Crystal record: Fe3Co2Al (P4/mmm)

The starting structure is that of CoFe (Pm-3m), with 1/3 of the Co replaced by Al in one ordered arrangement.

The geometry is from PBEsol (VASP, 450 eV cutoff) under symmetry constraints. Single-point runs followed with r2SCAN (VASP). Values from the machine-learned potential MACE-MPA-0 follow a separate relaxation.

Computing times, on virtual CPUs of a shared server
Method | k-points | One run
PBEsol (VASP) | 12×12×4 | 3.4 min on 1 CPU
r2SCAN (VASP) | 12×12×4 | 4 min on 4 CPUs
MACE-MPA-0 | n/a | under 1 s on 1 CPU
One run is the wall time to compute the 6-atom cell from scratch, at fixed geometry with those k-points, plus any analysis of its bands, orbitals and charges, which differs between methods.

The density of states is a broadened average over interpolated bands, and can be 20% or more from the value at the Fermi level itself. Bulk Fe3Co2Al was computed with parallel spins. At its relaxed geometry under PBEsol, the lower of two antiparallel starts ends within 15 meV per magnetic atom, so the true order is left open.

The crystal is tetragonal (P4/mmm). Its primitive cell in JSON:
{"lattice_angstrom": [[2.7819, 0.0, 0.0], [0.0, 2.7819, 0.0], [0.0, 0.0, 8.6618]], "species": ["Al", "Fe", "Fe", "Fe", "Co", "Co"], "fractional": [[0.5, 0.5, 0.5], [0.0, 0.0, 0.6783], [0.0, 0.0, 0.0], [0.0, 0.0, 0.3217], [0.5, 0.5, 0.8391], [0.5, 0.5, 0.1609]]}

Property | PBEsol | MACE-MPA-0 | r2SCAN
Formation energy (eV/atom) | −0.105 | −0.099 | n/a
Spin moment per atom (μB) | 1.64 | n/a | 1.88
Volume per atom (Å³) | 11.17 | 11.89 | n/a
Bulk modulus (GPa) | 193 | 165 | n/a
Density of states at E_F (states/eV per atom) | 0.79 | n/a | 0.66
Shear modulus (GPa) | 75 | 77 | n/a
Debye temperature from elasticity (K) | 466 | 473 | n/a
Highest phonon at Γ (cm⁻¹) | 335 | 304 | n/a

It has no band gap in PBEsol, and the states at the Fermi level are mainly Fe d and Co d. The force field EAM disagrees on the shear modulus, giving 49 GPa.

At 0 K, PBEsol finds no imaginary vibration at the zone centre.